Relaxed structures: MnNi3S4

In MnNi3S4, one S atom in 16 was replaced by N, As or Se. All runs used one cell of 32 atoms, in which the atoms and the lattice relaxed.

MnNi3S4 (P-43m), relaxed in r2SCAN+rVV10+SOC:
{"group": "P-43m", "cell": {"a": 5.08}, "sites": [["Mn", "1b", 0.5, 0.5, 0.5], ["Ni", "3c", 0, 0.5, 0.5], ["S", "4e", 0.2567, 0.2567, 0.7433]]}

MnNi3S4 (P-43m), relaxed in HSE06:
{"group": "P-43m", "cell": {"a": 5.1}, "sites": [["Mn", "1b", 0.5, 0.5, 0.5], ["Ni", "3c", 0, 0.5, 0.5], ["S", "4e", 0.2606, 0.2606, 0.7394]]}

N substituting for S in MnNi3S4 (P-43m), 1 in 16, relaxed in r2SCAN:
{"group": "R3m", "cell": {"a": 14.305, "c": 8.849}, "sites": [["Mn", "3a", 0, 0, 0.0005], ["Mn", "9b", 0.0033, 0.5016, 0.0002], ["N", "3a", 0, 0, 0.1954], ["Ni", "9b", 0.0765, 0.153, 0.1767], ["Ni", "9b", 0.169, 0.0845, 0.8375], ["Ni", "18c", 0.0843, 0.4148, 0.1649], ["S", "9b", 0.0035, 0.5017, 0.2425], ["S", "9b", 0.0818, 0.1635, 0.9216], ["S", "9b", 0.1723, 0.0861, 0.5899], ["S", "18c", 0.0026, 0.2488, 0.2516]]}

N substituting for S in MnNi3S4 (P-43m), 1 in 16, relaxed in PBEsol:
{"group": "R3m", "cell": {"a": 14.189, "c": 8.776}, "sites": [["Mn", "3a", 0, 0, 0.9999], ["Mn", "9b", 0.0037, 0.5019, 0.0004], ["N", "3a", 0, 0, 0.1974], ["Ni", "9b", 0.0764, 0.1529, 0.1764], ["Ni", "9b", 0.1698, 0.0849, 0.8384], ["Ni", "18c", 0.0844, 0.4146, 0.1645], ["S", "9b", 0.0045, 0.5022, 0.2444], ["S", "9b", 0.0824, 0.1648, 0.921], ["S", "9b", 0.1715, 0.0858, 0.5904], ["S", "18c", 0.0014, 0.248, 0.2505]]}

N substituting for S in MnNi3S4 (P-43m), 1 in 16, relaxed in r2SCAN+rVV10+SOC:
{"group": "R3m", "cell": {"a": 14.235, "c": 8.783}, "sites": [["Mn", "3a", 0, 0, 0.0001], ["Mn", "9b", 0.0032, 0.5016, 0.0001], ["N", "3a", 0, 0, 0.1966], ["Ni", "9b", 0.0764, 0.1529, 0.1775], ["Ni", "9b", 0.1695, 0.0847, 0.8384], ["Ni", "18c", 0.0847, 0.4151, 0.1644], ["S", "9b", 0.0041, 0.502, 0.2444], ["S", "9b", 0.0822, 0.1644, 0.9213], ["S", "9b", 0.1711, 0.0856, 0.5899], ["S", "18c", 0.0019, 0.2487, 0.2503]]}

N substituting for S in MnNi3S4 (P-43m), 1 in 16, relaxed in HSE06:
{"group": "R3m", "cell": {"a": 14.323, "c": 8.777}, "sites": [["Mn", "3a", 0, 0, 0.9996], ["Mn", "9b", 0.0021, 0.501, 0.9994], ["N", "3a", 0, 0, 0.1918], ["Ni", "9b", 0.0763, 0.1527, 0.1791], ["Ni", "9b", 0.1694, 0.0847, 0.8394], ["Ni", "18c", 0.085, 0.4161, 0.1639], ["S", "9b", 0.004, 0.502, 0.2415], ["S", "9b", 0.0805, 0.161, 0.9245], ["S", "9b", 0.1728, 0.0864, 0.59], ["S", "18c", 0.0048, 0.2515, 0.2506]]}

As substituting for S in MnNi3S4 (P-43m), 1 in 16, relaxed in r2SCAN:
{"group": "R3m", "cell": {"a": 14.482, "c": 8.873}, "sites": [["As", "3a", 0, 0, 0.2526], ["Mn", "3a", 0, 0, 0.9968], ["Mn", "9b", 0.1667, 0.3334, 0.3344], ["Ni", "9b", 0.0864, 0.1729, 0.1618], ["Ni", "9b", 0.1684, 0.0842, 0.8336], ["Ni", "18c", 0.0839, 0.4168, 0.1668], ["S", "9b", 0.0012, 0.5006, 0.2426], ["S", "9b", 0.0799, 0.1598, 0.9172], ["S", "9b", 0.1722, 0.0861, 0.5874], ["S", "18c", 0.0056, 0.2532, 0.2531]]}

As substituting for S in MnNi3S4 (P-43m), 1 in 16, relaxed in PBEsol:
{"group": "R3m", "cell": {"a": 14.362, "c": 8.801}, "sites": [["As", "3a", 0, 0, 0.2564], ["Mn", "3a", 0, 0, 0.9971], ["Mn", "9b", 0.1667, 0.3334, 0.3344], ["Ni", "9b", 0.0864, 0.1729, 0.1615], ["Ni", "9b", 0.1684, 0.0842, 0.8336], ["Ni", "18c", 0.0839, 0.4168, 0.1668], ["S", "9b", 0.0012, 0.5006, 0.2442], ["S", "9b", 0.0805, 0.161, 0.9164], ["S", "9b", 0.171, 0.0855, 0.5867], ["S", "18c", 0.0045, 0.2525, 0.2526]]}

As substituting for S in MnNi3S4 (P-43m), 1 in 16, relaxed in r2SCAN+rVV10+SOC:
{"group": "R3m", "cell": {"a": 14.379, "c": 8.846}, "sites": [["As", "3a", 0, 0, 0.253], ["Mn", "3a", 0, 0, 0.9962], ["Mn", "9b", 0.0005, 0.5003, 0.0016], ["Ni", "9b", 0.0867, 0.1733, 0.161], ["Ni", "9b", 0.1688, 0.0844, 0.8331], ["Ni", "18c", 0.0837, 0.4164, 0.1668], ["S", "9b", 0.0016, 0.5008, 0.2442], ["S", "9b", 0.0804, 0.1607, 0.9165], ["S", "9b", 0.1716, 0.0858, 0.5873], ["S", "18c", 0.004, 0.2522, 0.2532]]}

As substituting for S in MnNi3S4 (P-43m), 1 in 16, relaxed in HSE06:
{"group": "R3m", "cell": {"a": 14.433, "c": 8.887}, "sites": [["As", "3a", 0, 0, 0.2455], ["Mn", "3a", 0, 0, 0.994], ["Mn", "9b", 0.0005, 0.5002, 0.0018], ["Ni", "9b", 0.0877, 0.1754, 0.1603], ["Ni", "9b", 0.169, 0.0845, 0.8336], ["Ni", "18c", 0.0839, 0.4162, 0.1669], ["S", "9b", 0.0021, 0.5011, 0.2408], ["S", "9b", 0.0787, 0.1573, 0.918], ["S", "9b", 0.1737, 0.0868, 0.5888], ["S", "18c", 0.0058, 0.2537, 0.2549]]}

Se substituting for S in MnNi3S4 (P-43m), 1 in 16, relaxed in r2SCAN:
{"group": "R3m", "cell": {"a": 14.506, "c": 8.839}, "sites": [["Mn", "3a", 0, 0, 0.4996], ["Mn", "9b", 0.1673, 0.3346, 0.8333], ["Ni", "9b", 0.0858, 0.1716, 0.6632], ["Ni", "9b", 0.1664, 0.0832, 0.3328], ["Ni", "18c", 0.0008, 0.2499, 0.0003], ["S", "9b", 0.0802, 0.1604, 0.4183], ["S", "9b", 0.167, 0.334, 0.0755], ["S", "9b", 0.1717, 0.0859, 0.0853], ["S", "18c", 0.0066, 0.2543, 0.7525], ["Se", "3a", 0, 0, 0.7583]]}

Se substituting for S in MnNi3S4 (P-43m), 1 in 16, relaxed in PBEsol:
{"group": "R3m", "cell": {"a": 14.393, "c": 8.763}, "sites": [["Mn", "3a", 0, 0, 0.5001], ["Mn", "9b", 0.1674, 0.3347, 0.8332], ["Ni", "9b", 0.0857, 0.1714, 0.6634], ["Ni", "9b", 0.1662, 0.0831, 0.3326], ["Ni", "18c", 0.001, 0.2499, 0.0003], ["S", "9b", 0.0807, 0.1614, 0.4177], ["S", "9b", 0.1671, 0.3343, 0.0772], ["S", "9b", 0.1704, 0.0852, 0.0844], ["S", "18c", 0.0056, 0.2539, 0.7519], ["Se", "3a", 0, 0, 0.761]]}

Se substituting for S in MnNi3S4 (P-43m), 1 in 16, relaxed in r2SCAN+rVV10+SOC:
{"group": "R3m", "cell": {"a": 14.424, "c": 8.795}, "sites": [["Mn", "3a", 0, 0, 0.4996], ["Mn", "9b", 0.1672, 0.3345, 0.8334], ["Ni", "9b", 0.0858, 0.1715, 0.6629], ["Ni", "9b", 0.1663, 0.0832, 0.3326], ["Ni", "18c", 0.0008, 0.2499, 0.0004], ["S", "9b", 0.0806, 0.1613, 0.4177], ["S", "9b", 0.167, 0.3341, 0.0769], ["S", "9b", 0.1709, 0.0854, 0.0848], ["S", "18c", 0.0056, 0.2537, 0.7522], ["Se", "3a", 0, 0, 0.7596]]}

Se substituting for S in MnNi3S4 (P-43m), 1 in 16, relaxed in HSE06:
{"group": "R3m", "cell": {"a": 14.483, "c": 8.825}, "sites": [["Mn", "3a", 0, 0, 0.4997], ["Mn", "9b", 0.1674, 0.3347, 0.8333], ["Ni", "9b", 0.0859, 0.1718, 0.6634], ["Ni", "9b", 0.166, 0.083, 0.3323], ["Ni", "18c", 0.001, 0.25, 0.0004], ["S", "9b", 0.0793, 0.1585, 0.4193], ["S", "9b", 0.1672, 0.3344, 0.0729], ["S", "9b", 0.1733, 0.0866, 0.0857], ["S", "18c", 0.0083, 0.2552, 0.7535], ["Se", "3a", 0, 0, 0.7557]]}
